Crystal record: CaCdHg6S8 (P-42m)

This crystal was built from MgCdZn6S8 (P-42m; itself made from CdZn3Se4 by substitution) by replacing Mg by Ca, then replacing Zn by Hg.

Method
We optimised the atoms and lattice with plane-wave r2SCAN in VASP, keeping the symmetry. We then ran the hybrid PBE0@PBE (GPAW) on the result. For comparison we relaxed it with PBE (VASP).

Computing times, on virtual CPUs of a shared server
Method | k-points | One run
r2SCAN (VASP) | 6×6×3 | not given
r2SCAN (GPAW) | 6×6×3 | 31 min on 8 CPUs
PBE (VASP) | 6×6×3 | not given
rSCAN (VASP) | 6×6×3 | not given
PBE0@PBE (GPAW) | 3×3×2 | 4.6 min on 6 CPUs
One run is the wall time to compute the 16-atom cell from scratch, at fixed geometry with those k-points, plus any analysis of its bands, orbitals and charges, which differs between methods.

Spin-orbit coupling is left out of the properties listed below, though the crystal holds Hg. The formation energy's elemental references include the S8 molecule.

Properties
Band gap (eV): r2SCAN gives 0.54, PBE0@PBE gives 1.67, PBE gives 0.23
Formation energy (eV/atom): r2SCAN gives −0.504, PBE gives −0.402
Volume per atom (Å³): r2SCAN gives 26.66, PBE gives 27.41
Harmonic-mean electron mass (m_e): r2SCAN gives 0.080
Harmonic-mean hole mass (m_e): r2SCAN gives 0.22

In r2SCAN the gap is direct; the valence edge is mainly S p and Hg d; the conduction edge is mainly Hg s and S s. In GPAW, r2SCAN gives a formation energy of −0.557 eV/atom.

Stability
At 0 K, local-orbital LDA in the program CP2K finds no imaginary vibration at the zone centre.

Structure
data_CaCdHg6S8
_symmetry_space_group_name_H-M 'P-42m'
_symmetry_Int_Tables_number 111
_cell_length_a 5.971
_cell_length_b 5.971
_cell_length_c 11.961
_cell_angle_alpha 90
_cell_angle_beta 90
_cell_angle_gamma 90
loop_
_atom_site_label
_atom_site_fract_x
_atom_site_fract_y
_atom_site_fract_z
Ca1 0 0 0
S1 0.2478 0.2478 0.3786
S2 0.2599 0.7401 0.1326
Hg1 0.5 0.5 0
Hg2 0 0.5 0.2554
Hg3 0.5 0.5 0.5
Cd1 0 0 0.5

Ca has 4 S at 2.71 Å; Cd has 4 S at 2.55 Å; Hg has 4 S at 2.57 to 2.58 Å.